Tetragonal Nb2Ir6Al3Si from first principles

Nb2Ir6Al3Si was derived from MoIr3Al2 (P4/mmm) by replacing Mo by Nb, then replacing 25% of the Al by Si in an ordered pattern.

VASP relaxed the cell in r2SCAN, with PBE PAW potentials (Al, Si, Nb_sv, Ir), a 450 eV cutoff, Gaussian smearing of 0.1 eV. A copy was also relaxed with PBEsol (VASP), the machine-learned potential MACE-MPA-0 and GAM (VASP).

Computing times, on virtual CPUs of a shared Intel Xeon server
Method | k-points | One run
r2SCAN (VASP) | 7×7×7 | 3.6 min on 2 CPUs
PBEsol (VASP) | 7×7×7 | 3.8 min on 1 CPU
GAM (VASP) | 7×7×7 | 3.8 min on 1 CPU
MACE-MPA-0 | n/a | under 1 s on 1 CPU
One run is the wall time to compute the 12-atom cell from scratch, at fixed geometry with those k-points, plus any analysis of its bands, orbitals and charges, which differs between methods.

GAM is a nonseparable gradient functional of the Minnesota family, made for molecules, including those with transition metals. The density of states is a broadened average over interpolated bands, and can be 20% or more from the value at the Fermi level itself.

data_Nb2Ir6Al3Si
_symmetry_space_group_name_H-M 'I4mm'
_symmetry_Int_Tables_number 107
_cell_length_a 4.103
_cell_length_b 4.103
_cell_length_c 20.11
_cell_angle_alpha 90
_cell_angle_beta 90
_cell_angle_gamma 90
loop_
_atom_site_label
_atom_site_fract_x
_atom_site_fract_y
_atom_site_fract_z
Si1 0 0 0.1712
Al1 0 0 0.6724
Al2 0 0 0.3289
Al3 0 0 0.8281
Nb1 0 0 0.9988
Nb2 0 0 0.5
Ir1 0 0.5 0.2477
Ir2 0 0.5 0.0992
Ir3 0 0.5 0.4034

Property | Method and value
Formation energy (eV/atom) | r2SCAN gives −0.902, PBEsol gives −0.823, MACE-MPA-0 gives −0.783, GAM gives −0.848
Volume per atom (Å³) | r2SCAN gives 14.10, PBEsol gives 13.97, MACE-MPA-0 gives 14.31, GAM gives 14.14
Bulk modulus (GPa) | MACE-MPA-0 gives 273
Density of states within 0.4 eV of E_F (states/eV per atom) | r2SCAN gives 0.23, PBEsol gives 0.25, GAM gives 0.27

It has no band gap in r2SCAN, and the states at the Fermi level are mainly Ir d and Nb d.

At 0 K, MACE-MPA-0 finds no imaginary vibration in a supercell of 48 atoms.